Relaxed structures: WN

Superlattices of WN and ZrN were built with (0001) interfaces. Each has n planes of W and then n of Zr, and n was varied. Each stands free: its atoms and lattice relaxed, so the two kinds of layer share one in-plane lattice. The two pure crystals are given unstrained, in the same structure.

ZrWN2 (P-3m1), 1 + 1 superlattice, unstable to distortion according to a learned potential, relaxed in PBEsol (VASP):
{"group": "P-3m1", "cell": {"a": 2.923, "c": 5.884}, "sites": [["N", "2d", "1/3", "2/3", 0.7335], ["W", "1b", 0, 0, 0.5], ["Zr", "1a", 0, 0, 0]]}

ZrWN2 (P-6m2), 2 + 2 superlattice, unstable to distortion according to a learned potential, relaxed in PBEsol (VASP):
{"group": "P-6m2", "cell": {"a": 2.943, "c": 11.665}, "sites": [["N", "1e", "2/3", "1/3", 0], ["N", "1f", "2/3", "1/3", 0.5], ["N", "2h", "1/3", "2/3", 0.2635], ["W", "2g", 0, 0, 0.379], ["Zr", "2g", 0, 0, 0.1276]]}

ZrWN2 (P-3m1), 3 + 3 superlattice, unstable to distortion according to a learned potential, relaxed in PBEsol (VASP):
{"group": "P-3m1", "cell": {"a": 2.959, "c": 17.368}, "sites": [["N", "2d", "1/3", "2/3", 0.0849], ["N", "2d", "1/3", "2/3", 0.42], ["N", "2d", "1/3", "2/3", 0.739], ["W", "1b", 0, 0, 0.5], ["W", "2c", 0, 0, 0.3383], ["Zr", "1a", 0, 0, 0], ["Zr", "2c", 0, 0, 0.1701]]}

ZrWN2 (P-6m2), 4 + 4 superlattice, unstable to distortion according to a learned potential, relaxed in PBEsol (VASP):
{"group": "P-6m2", "cell": {"a": 2.965, "c": 23.082}, "sites": [["N", "1c", "1/3", "2/3", 0], ["N", "1d", "1/3", "2/3", 0.5], ["N", "2h", "1/3", "2/3", 0.26], ["N", "2i", "2/3", "1/3", 0.1276], ["N", "2i", "2/3", "1/3", 0.3796], ["W", "2g", 0, 0, 0.318], ["W", "2g", 0, 0, 0.4395], ["Zr", "2g", 0, 0, 0.0637], ["Zr", "2g", 0, 0, 0.1916]]}
